Crystal record: ZrTaNb (P3m1)

ZrTaNb was derived from TiTaNb (P3m1) by replacing Ti by Zr.

The geometry is from PBEsol (our DFT code, 420 eV cutoff) under symmetry constraints. Values from the machine-learned potential PET-OMat-S follow a separate relaxation.

Computing times, on virtual CPUs of a shared AMD EPYC server
Method | k-points | One run
PBEsol (our DFT code) | 9×9×13 | 27 s on 1 CPU
r2SCAN (our DFT code) | 9×9×13 | 52 s on 1 CPU
TASK (VASP) | 9×9×13 | not given
HSE06 (our DFT code) | 7×7×11 | 54 s on 2 CPUs
PET-OMat-S | n/a | under 1 s on 1 CPU
One run is the wall time to compute the 3-atom cell from scratch, at fixed geometry with those k-points, plus any analysis of its bands, orbitals and charges, which differs between methods.

The plasma energy is the unscreened one, from the bands' slopes on the Fermi surface, which was sampled on a fine grid of its own, and not on the k-mesh. It is not the plasmon's energy, which is shifted by transitions between bands. Among metals that have been measured, Drude fits to optical data mostly come within 10% of such values for simple and noble metals. They are up to about 40% lower for transition metals and their compounds, and lower still for strongly correlated ones. The mean over directions is a root mean square. Spin-orbit coupling can matter with Ta: in tests on metals with 5d elements, it lowered the plasma energy by 5% typically and 17% at most. The resistivity is only the part that phonons cause in a perfect, ordered crystal, by the Boltzmann equation with harmonic phonons and no thermal expansion. In tests, half of 74 compounds measured 1.1 to 2 times r2SCAN's value, or 1.2 to 2.1 times PBEsol's, in part from their defects. A quarter measured more, carbides often several times as much, and a few about a third less than was computed. Spin-orbit coupling is left out, and can matter with Ta: in tests with Ta, W, Re, Ir and Pt, leaving it out put the resistivity 4 to 36% low. With a mean free path under about 3 nm a real metal's resistivity begins to saturate. That is left out, and may be why PBEsol puts titanium's and vanadium's about 25% high. The mean over directions is the inverse of the mean conductivity, and is near a polycrystal's value.

Trigonal, P3m1 (No. 156), with a = 4.704 Å, c = 2.955 Å
Zr 1a (0, 0, 0.004)
Nb 1c (2/3, 1/3, 0.335)
Ta 1b (1/3, 2/3, 0.599)

At 0 K, PBEsol finds no imaginary vibration in a supercell of 135 atoms, though r2SCAN in our DFT code finds an imaginary vibration in a supercell of 135 atoms, which may only come from too few k-points. In PBEsol it is unstable against its elements.

Formation energy (eV/atom): PBEsol gives 0.080, PET-OMat-S gives 0.073
Volume per atom (Å³): PBEsol gives 18.88, PET-OMat-S gives 19.66
Resistivity from phonons at 300 K (mean over directions), in μΩ cm: PBEsol gives 58.1
Drude plasma energy (mean over directions), in eV: PBEsol gives 5.16

It has no band gap in PBEsol, and the states at the Fermi level are mainly Nb d, Ta d and Zr d. It has none in HSE06 either.